Cubic Al3Te4 from first principles

Al3Te4 was derived from Ga3Te4 (Fd-3m; itself made from In3S4 by substitution) by replacing Ga by Al.

We optimised the atoms and lattice with plane-wave r2SCAN in VASP, keeping the symmetry. For comparison we relaxed it with PBE (GPAW), the machine-learned potential MACE-MPA-0 and PBE+D3 (VASP).

Computing times, on virtual CPUs of a shared server
Method | k-points | One run
r2SCAN (VASP) | 5×5×5 | not given
r2SCAN (GPAW) | 5×5×5 | 9.7 min on 8 CPUs
PBE (GPAW) | 5×5×5 | 98 s on 2 CPUs
PBE+D3 (VASP) | 5×5×5 | not given
r2SCAN+D4 (VASP) | 5×5×5 | not given
MACE-MPA-0 | n/a | under 1 s on 1 CPU
One run is the wall time to compute the 14-atom cell from scratch, at fixed geometry with those k-points, plus any analysis of its bands, orbitals and charges, which differs between methods.

The density of states is a broadened average over interpolated bands, and can be 20% or more from the value at the Fermi level itself.

{"space_group": "Fd-3m (No. 227, origin choice 1)", "abc_angstrom": [11.632, 11.632, 11.632], "angles": [90, 90, 90], "sites": [["Al", "8b", 0, 0, 0.5], ["Al", "16c", 0.125, 0.125, 0.125], ["Te", "32e", 0.1319, 0.1319, 0.3681]]}

Property | Method and value
Formation energy (eV/atom) | r2SCAN gives −0.390, PBE gives −0.320, MACE-MPA-0 gives −0.405, PBE+D3 gives −0.320
Volume per atom (Å³) | r2SCAN gives 28.10, PBE gives 28.61, MACE-MPA-0 gives 28.29, PBE+D3 gives 28.09
Bulk modulus (GPa) | MACE-MPA-0 gives 51
Density of states within 0.4 eV of E_F (states/eV per atom) | r2SCAN gives 0.26, PBE gives 0.28, PBE+D3 gives 0.27
Highest phonon at Γ (cm⁻¹) | MACE-MPA-0 gives 304

It has no band gap in r2SCAN, and the states at the Fermi level are mainly Al s and Te p.

At 0 K, local-orbital PBE in the program CP2K finds no imaginary vibration at the zone centre.